Relaxed structures: InGa2AlSb4

One point defect at a time was put into InGa2AlSb4: Sb-on-Al antisite; In vacancy. The perfect cell has 32 atoms. Its lattice was held, and the atoms relaxed.

InGa2AlSb4 (I-4), relaxed in r2SCAN (VASP):
{"group": "I-4", "cell": {"a": 6.255, "c": 12.475}, "sites": [["Al", "2c", 0, 0.5, 0.25], ["Ga", "2a", 0, 0, 0], ["Ga", "2d", 0, 0.5, 0.75], ["In", "2b", 0, 0, 0.5], ["Sb", "8g", 0.2377, 0.2398, 0.871]]}

A neutral Sb-on-Al antisite in InGa2AlSb4 (I-4), 32-atom cell, relaxed in r2SCAN (VASP):
{"group": "I-4", "cell": {"a": 8.846, "c": 24.949}, "sites": [["Al", "2b", 0, 0, 0.5], ["Al", "2c", 0, 0.5, 0.25], ["Al", "2d", 0, 0.5, 0.75], ["Ga", "4e", 0, 0, 0.2466], ["Ga", "4f", 0, 0.5, 0.0015], ["Ga", "8g", 0.2444, 0.2459, 0.3731], ["In", "8g", 0.2449, 0.7532, 0.3735], ["Sb", "2a", 0, 0, 0], ["Sb", "8g", 0.0108, 0.7549, 0.6922], ["Sb", "8g", 0.0114, 0.7488, 0.1885], ["Sb", "8g", 0.0117, 0.2495, 0.4396], ["Sb", "8g", 0.0117, 0.2732, 0.9336]]}

A neutral Sb-on-Al antisite in InGa2AlSb4 (I-4), 32-atom cell, relaxed in PBEsol (VASP):
{"group": "I-4", "cell": {"a": 8.813, "c": 24.85}, "sites": [["Al", "2b", 0, 0, 0.5], ["Al", "2c", 0, 0.5, 0.25], ["Al", "2d", 0, 0.5, 0.75], ["Ga", "4e", 0, 0, 0.2477], ["Ga", "4f", 0, 0.5, 0.0034], ["Ga", "8g", 0.246, 0.2467, 0.3734], ["In", "8g", 0.2447, 0.7519, 0.3734], ["Sb", "2a", 0, 0, 0], ["Sb", "8g", 0.0104, 0.2734, 0.9349], ["Sb", "8g", 0.0107, 0.7537, 0.6915], ["Sb", "8g", 0.0117, 0.7501, 0.1888], ["Sb", "8g", 0.0121, 0.2488, 0.4392]]}

A neutral In vacancy in InGa2AlSb4 (I-4), 32-atom cell, relaxed in r2SCAN (VASP):
{"group": "I-4", "cell": {"a": 8.846, "c": 24.949}, "sites": [["Al", "8g", 0.2415, 0.2462, 0.8783], ["Ga", "4e", 0, 0, 0.2531], ["Ga", "4f", 0, 0.5, 0.0001], ["Ga", "8g", 0.241, 0.7538, 0.8781], ["In", "2b", 0, 0, 0.5], ["In", "2c", 0, 0.5, 0.25], ["In", "2d", 0, 0.5, 0.75], ["Sb", "8g", 0.0009, 0.2364, 0.1858], ["Sb", "8g", 0.0009, 0.2438, 0.6826], ["Sb", "8g", 0.0012, 0.7379, 0.4349], ["Sb", "8g", 0.0017, 0.758, 0.9446]]}

A neutral In vacancy in InGa2AlSb4 (I-4), 32-atom cell, relaxed in PBEsol (VASP):
{"group": "I-4", "cell": {"a": 8.813, "c": 24.85}, "sites": [["Al", "8g", 0.239, 0.2446, 0.8793], ["Ga", "4e", 0, 0, 0.2547], ["Ga", "4f", 0, 0.5, 0.5024], ["Ga", "8g", 0.2384, 0.7554, 0.8794], ["In", "2b", 0, 0, 0.5], ["In", "2c", 0, 0.5, 0.25], ["In", "2d", 0, 0.5, 0.75], ["Sb", "8g", 0.0014, 0.7361, 0.4354], ["Sb", "8g", 0.0014, 0.2352, 0.1861], ["Sb", "8g", 0.0015, 0.2459, 0.6812], ["Sb", "8g", 0.0018, 0.7715, 0.9481]]}
